Relaxed structures: PtSb

One point defect at a time was put into PtSb: Sb vacancy; Pt vacancy; B interstitial. The perfect cell has 32 atoms. Its lattice was held, and the atoms relaxed.

A neutral Sb vacancy in PtSb (P63/mmc), 32-atom cell, relaxed in PBE (VASP):
{"group": "P-6m2", "cell": {"a": 8.452, "c": 11.073}, "sites": [["Pt", "2i", "2/3", "1/3", 0.124], ["Pt", "2i", "2/3", "1/3", 0.3713], ["Pt", "6n", 0.1639, 0.3277, 0.3755], ["Pt", "6n", 0.1735, 0.347, 0.1249], ["Sb", "1b", 0, 0, 0.5], ["Sb", "2h", "1/3", "2/3", 0.2591], ["Sb", "3j", 0.0018, 0.5009, 0], ["Sb", "3k", 0.503, 0.0059, 0.5], ["Sb", "6n", 0.3263, 0.1632, 0.2404]]}

A neutral Pt vacancy in PtSb (P63/mmc), 32-atom cell, relaxed in PBE (VASP):
{"group": "P-3m1", "cell": {"a": 8.452, "c": 11.073}, "sites": [["Pt", "1b", 0, 0, 0.5], ["Pt", "2c", 0, 0, 0.232], ["Pt", "3e", 0, 0.5, 0], ["Pt", "3f", 0, 0.5, 0.5], ["Pt", "6i", 0.012, 0.506, 0.7494], ["Sb", "2d", "1/3", "2/3", 0.1289], ["Sb", "2d", "1/3", "2/3", 0.621], ["Sb", "6i", 0.1636, 0.3272, 0.3725], ["Sb", "6i", 0.1666, 0.3333, 0.8751]]}

A neutral B interstitial in PtSb (P63/mmc), 32-atom cell, relaxed in PBE (VASP):
33
Lattice="8.4524 0 0 -4.2262 7.32 0 0 0 11.0733" pbc="T T T"
Pt 4.226 0.023 0.02
Pt 4.226 7.272 0.175
Sb 0 2.611 0.973
Sb 4.226 2.426 1.402
Sb -2.025 6.006 1.427
Sb 2.025 6.006 1.427
B 4.226 6.601 2.214
Pt 2.051 3.539 2.777
Pt 6.401 3.539 2.777
Pt 0 7.287 2.823
Pt 0 1.137 3.051
Sb 4.226 4.927 3.967
Sb 0 4.767 4.204
Sb 2.276 1.208 4.331
Sb 6.176 1.208 4.331
Pt 2.208 3.642 5.54
Pt 6.245 3.642 5.54
Pt 4.226 7.252 5.53
Pt 0 7.127 5.612
Sb -2.16 6.069 6.924
Sb 2.16 6.069 6.924
Sb 0 2.406 6.951
Sb 4.226 2.462 6.999
Pt 4.226 0.072 8.307
Pt -2.09 3.672 8.288
Pt 2.09 3.672 8.288
Pt 0 0.001 8.367
Sb 0 4.967 9.592
Sb 2.11 1.215 9.705
Sb 6.342 1.215 9.705
Sb 4.226 4.924 9.716
Pt 2.173 3.738 11.026
Pt 6.279 3.738 11.026
